Crystal record: TiMo2Mn (F-43m)

TiMo2Mn was built from WMo2Cr (F-43m) by replacing Cr by Mn, then replacing W by Ti.

How was it computed?
The geometry is from r2SCAN (our DFT code, 500 eV cutoff) under symmetry constraints. Values from the hybrid HSE06 (our DFT code), PBEsol (our DFT code) and the machine-learned potential MACE-MPA-0 follow a separate relaxation.

Computing times, on virtual CPUs of a shared AMD EPYC server
Method | k-points | One run
r2SCAN (our DFT code) | 12×12×12 | 29 s on 1 CPU
r2SCAN (VASP) | 12×12×12 | not given
PBEsol (our DFT code) | 12×12×12 | 52 s on 1 CPU
MS2 (VASP) | 12×12×12 | not given
HSE06 (our DFT code) | 11×11×11 | 43 s on 8 CPUs
RPA@PBEsol (VASP) | n/a | not given
MACE-MPA-0 | n/a | under 1 s on 1 CPU
One run is the wall time to compute the 4-atom cell from scratch, at fixed geometry with those k-points, plus any analysis of its bands, orbitals and charges, which differs between methods. The RPA's time for a cell covers about twenty starts of its program, on the primitive cell and several k-meshes, which count as one run.

The properties listed below are for a state with no moment on Mn. The formation energy's elemental references include antiferromagnetic fcc Mn. The Fermi velocity is from interpolated bands, which at times puts it 10 to 20% too low. HSE06 tends to make a metal's bands too wide and its moments too large, so a GGA is often nearer to measurement. The density of states is a broadened average over interpolated bands, and can be 20% or more from the value at the Fermi level itself.

Where are the atoms?
data_TiMo2Mn
_symmetry_space_group_name_H-M 'F-43m'
_symmetry_Int_Tables_number 216
_cell_length_a 6.117
_cell_length_b 6.117
_cell_length_c 6.117
_cell_angle_alpha 90
_cell_angle_beta 90
_cell_angle_gamma 90
loop_
_atom_site_label
_atom_site_fract_x
_atom_site_fract_y
_atom_site_fract_z
Mn1 0.25 0.25 0.75
Mo1 0 0 0.5
Mo2 0.25 0.25 0.25
Ti1 0 0 0

What does the calculation predict?
Property | r2SCAN | HSE06 | PBEsol | MACE-MPA-0
Formation energy (eV/atom) | −0.017 | 0.359 | −0.139 | −0.127
Volume per atom (Å³) | 14.30 | 14.15 | 14.01 | 14.69
Bulk modulus (GPa) | n/a | 237 | 238 | 211
Density of states at E_F (states/eV per atom) | 0.75 | 0.76 | 0.71 | n/a
Shear modulus (GPa) | n/a | 81 | 100 | 84
Debye temperature from elasticity (K) | n/a | 424 | 467 | 432
Highest phonon at Γ (cm⁻¹) | 292 | 295 | 293 | 255
Mean Fermi velocity (10⁵ m/s) | 4.0 | 4.4 | 4.1 | n/a

It has no band gap in r2SCAN, and the states at the Fermi level are mainly Mn d and Mo d. It has none in HSE06 either.

What is known of its stability?
At 0 K, r2SCAN finds no imaginary vibration at the zone centre. The RPA's numerical error is about 5 meV per atom in a crystal with a clear gap and 15 in one without (40 in a magnetic metal), or at times three times that, so it doesn't resolve smaller differences. Its formation energies count from magnetic elements whose own energies can be 0.1 to 0.2 eV per atom off. In RPA@PBEsol (VASP), at the r2SCAN geometry and so with some strain energy, this crystal's formation energy from the elements is −0.127 eV/atom.